Relaxed structures: Hg2ZnCdS4

In Hg2ZnCdS4, a fraction x of the Hg atoms was replaced by Mg. Every composition used one cell of 8 atoms with 2 of these sites, and the atoms and the lattice relaxed.

Hg2ZnCdS4 (Cm), relaxed in PBEsol (VASP):
{"group": "Cm", "cell": {"a": 13.486, "b": 4.041, "c": 7.032, "beta": 99.72}, "sites": [["Cd", "2a", 0.0075, 0.5, 0.5212], ["Hg", "2a", 0.255, 0.5, 0.2634], ["Hg", "2a", 0.4977, 0.5, 0.0024], ["S", "2a", 0.064, 0.5, 0.2002], ["S", "2a", 0.0808, 0, 0.7044], ["S", "2a", 0.3074, 0.5, 0.9291], ["S", "2a", 0.3179, 0, 0.4732], ["Zn", "2a", 0.2553, 0, 0.7636]]}

Hg2ZnCdS4 (Cm), relaxed in MS-B86bl (VASP):
{"group": "Cm", "cell": {"a": 13.676, "b": 4.101, "c": 7.135, "beta": 99.72}, "sites": [["Cd", "2a", 0.492, 0, 0.4786], ["Hg", "2a", 0.0023, 0, 0.9958], ["Hg", "2a", 0.2449, 0, 0.737], ["S", "2a", 0.1822, 0.5, 0.5281], ["S", "2a", 0.192, 0, 0.0706], ["S", "2a", 0.4198, 0.5, 0.2945], ["S", "2a", 0.4357, 0, 0.8001], ["Zn", "2a", 0.2454, 0.5, 0.2379]]}

MgHgZnCdS4 (Cm), relaxed in PBEsol (VASP):
{"group": "Cm", "cell": {"a": 13.293, "b": 4.009, "c": 6.964, "beta": 99.9}, "sites": [["Cd", "2a", 0.492, 0, 0.4769], ["Hg", "2a", 0.2465, 0, 0.7462], ["Mg", "2a", 0.4983, 0.5, 0.9896], ["S", "2a", 0.1847, 0.5, 0.5312], ["S", "2a", 0.1856, 0, 0.073], ["S", "2a", 0.4212, 0.5, 0.2825], ["S", "2a", 0.4415, 0, 0.8073], ["Zn", "2a", 0.2445, 0.5, 0.236]]}

MgHgZnCdS4 (Cm), relaxed in MS-B86bl (VASP):
{"group": "Cm", "cell": {"a": 13.465, "b": 4.068, "c": 7.059, "beta": 99.89}, "sites": [["Cd", "2a", 0.492, 0, 0.4801], ["Hg", "2a", 0.2462, 0, 0.7442], ["Mg", "2a", 0.4976, 0.5, 0.991], ["S", "2a", 0.1848, 0, 0.0702], ["S", "2a", 0.1853, 0.5, 0.5299], ["S", "2a", 0.4219, 0.5, 0.2842], ["S", "2a", 0.4415, 0, 0.8105], ["Zn", "2a", 0.245, 0.5, 0.2325]]}

Mg2ZnCdS4 (Cm), relaxed in MS-B86bl (VASP):
{"group": "Cm", "cell": {"a": 13.381, "b": 4.026, "c": 6.962, "beta": 100.15}, "sites": [["Cd", "2a", 0.0054, 0.5, 0.5149], ["Mg", "2a", 0.0022, 0, 0.0105], ["Mg", "2a", 0.2536, 0.5, 0.262], ["S", "2a", 0.0668, 0.5, 0.1906], ["S", "2a", 0.0771, 0, 0.7142], ["S", "2a", 0.3111, 0, 0.4583], ["S", "2a", 0.3144, 0.5, 0.9417], ["Zn", "2a", 0.2551, 0, 0.7652]]}
